Relaxed structures: Ti2PdZn

In Ti2PdZn, every Pd atom was replaced by Cu, Ag or Au. Each began in the structure of Ti2PdZn, and the atoms and the lattice relaxed within its symmetry.

Ti2PdZn (I4/mmm), relaxed in vdW-DF3-opt1 (Quantum ESPRESSO):
{"group": "I4/mmm", "cell": {"a": 3.84, "c": 8.075}, "sites": [["Pd", "2a", 0, 0, 0], ["Ti", "4d", 0, 0.5, 0.25], ["Zn", "2b", 0, 0, 0.5]]}

Ti2PdZn (I4/mmm), relaxed in r2SCAN (our DFT code):
{"group": "I4/mmm", "cell": {"a": 3.887, "c": 8.061}, "sites": [["Pd", "2a", 0, 0, 0], ["Ti", "4d", 0, 0.5, 0.25], ["Zn", "2b", 0, 0, 0.5]]}

Ti2PdZn (I4/mmm), relaxed in HSE06 (our DFT code):
{"group": "I4/mmm", "cell": {"a": 3.907, "c": 8.056}, "sites": [["Pd", "2a", 0, 0, 0], ["Ti", "4d", 0, 0.5, 0.25], ["Zn", "2b", 0, 0, 0.5]]}

Ti2CuZn (I4/mmm), relaxed in r2SCAN (our DFT code):
{"group": "I4/mmm", "cell": {"a": 3.91, "c": 7.643}, "sites": [["Cu", "2a", 0, 0, 0], ["Ti", "4d", 0, 0.5, 0.25], ["Zn", "2b", 0, 0, 0.5]]}

Ti2CuZn (I4/mmm), relaxed in HSE06 (our DFT code):
{"group": "I4/mmm", "cell": {"a": 3.95, "c": 7.639}, "sites": [["Cu", "2a", 0, 0, 0], ["Ti", "4d", 0, 0.5, 0.25], ["Zn", "2b", 0, 0, 0.5]]}

Ti2AgZn (I4/mmm), relaxed in r2SCAN (our DFT code):
{"group": "I4/mmm", "cell": {"a": 3.949, "c": 8.213}, "sites": [["Ag", "2a", 0, 0, 0], ["Ti", "4d", 0, 0.5, 0.25], ["Zn", "2b", 0, 0, 0.5]]}

Ti2AgZn (I4/mmm), relaxed in HSE06 (our DFT code):
{"group": "I4/mmm", "cell": {"a": 3.958, "c": 8.294}, "sites": [["Ag", "2a", 0, 0, 0], ["Ti", "4d", 0, 0.5, 0.25], ["Zn", "2b", 0, 0, 0.5]]}

Ti2AuZn (I4/mmm), relaxed in vdW-DF3-opt1 (Quantum ESPRESSO):
{"group": "I4/mmm", "cell": {"a": 3.926, "c": 8.087}, "sites": [["Au", "2a", 0, 0, 0], ["Ti", "4d", 0, 0.5, 0.25], ["Zn", "2b", 0, 0, 0.5]]}

Ti2AuZn (I4/mmm), relaxed in r2SCAN (our DFT code):
{"group": "I4/mmm", "cell": {"a": 3.959, "c": 8.11}, "sites": [["Au", "2a", 0, 0, 0], ["Ti", "4d", 0, 0.5, 0.25], ["Zn", "2b", 0, 0, 0.5]]}

Ti2AuZn (I4/mmm), relaxed in HSE06 (our DFT code):
{"group": "I4/mmm", "cell": {"a": 3.973, "c": 8.126}, "sites": [["Au", "2a", 0, 0, 0], ["Ti", "4d", 0, 0.5, 0.25], ["Zn", "2b", 0, 0, 0.5]]}

Ti2AuZn (I4/mmm), held on the lattice of Ti2PdZn, relaxed in PBEsol (our DFT code):
{"group": "I4/mmm", "cell": {"a": 3.835, "c": 8.073}, "sites": [["Au", "2a", 0, 0, 0], ["Ti", "4d", 0, 0.5, 0.25], ["Zn", "2b", 0, 0, 0.5]]}

Ti2AuZn (I4/mmm), held on the lattice of Ti2PdZn, relaxed in r2SCAN (our DFT code):
{"group": "I4/mmm", "cell": {"a": 3.887, "c": 8.061}, "sites": [["Au", "2a", 0, 0, 0], ["Ti", "4d", 0, 0.5, 0.25], ["Zn", "2b", 0, 0, 0.5]]}

Ti2AuZn (I4/mmm), held on the lattice of Ti2PdZn, relaxed in HSE06 (our DFT code):
{"group": "I4/mmm", "cell": {"a": 3.907, "c": 8.055}, "sites": [["Au", "2a", 0, 0, 0], ["Ti", "4d", 0, 0.5, 0.25], ["Zn", "2b", 0, 0, 0.5]]}
